Relaxed structures: Li3SbTe4

One point defect at a time was put into Li3SbTe4: Li vacancy; Sb vacancy; Te-on-Sb antisite. The perfect cell has 32 atoms. Its lattice was held, and the atoms relaxed.

A neutral Li vacancy in Li3SbTe4 (P-43m), 32-atom cell, spin-polarized, relaxed in PBE (VASP):
{"group": "I-42m", "cell": {"a": 13.658, "c": 13.658}, "sites": [["Li", "2b", 0, 0, 0.5], ["Li", "4c", 0, 0.5, 0], ["Li", "16j", 0.0003, 0.2498, 0.7469], ["Sb", "4d", 0, 0.5, 0.25], ["Sb", "4e", 0, 0, 0.2458], ["Te", "8i", 0.1146, 0.1146, 0.3644], ["Te", "8i", 0.1204, 0.1204, 0.8587], ["Te", "16j", 0.1143, 0.3831, 0.1346]]}

A neutral Sb vacancy in Li3SbTe4 (P-43m), 32-atom cell, relaxed in PBE (VASP):
{"group": "R3m", "cell": {"a": 19.316, "c": 11.828}, "sites": [["Li", "9b", 0.0839, 0.1678, 0.1592], ["Li", "9b", 0.2084, 0.1042, 0.8573], ["Li", "18c", 0.0874, 0.4187, 0.1563], ["Sb", "9b", 0.0036, 0.5018, 0.988], ["Te", "3a", 0, 0, 0.9761], ["Te", "9b", 0.0014, 0.5007, 0.7551], ["Te", "9b", 0.0872, 0.1744, 0.4], ["Te", "9b", 0.1512, 0.0756, 0.0746], ["Te", "18c", 0.0878, 0.4076, 0.4042]]}

A neutral Te-on-Sb antisite in Li3SbTe4 (P-43m), 32-atom cell, spin-polarized, relaxed in PBE (VASP):
{"group": "I-43m", "cell": {"a": 13.658}, "sites": [["Li", "12d", 0, 0.25, 0.5], ["Li", "12e", 0, 0, 0.2504], ["Sb", "6b", 0, 0, 0.5], ["Te", "2a", 0, 0, 0], ["Te", "8c", 0.1186, 0.1186, 0.8814], ["Te", "24g", 0.1156, 0.1156, 0.3844]]}
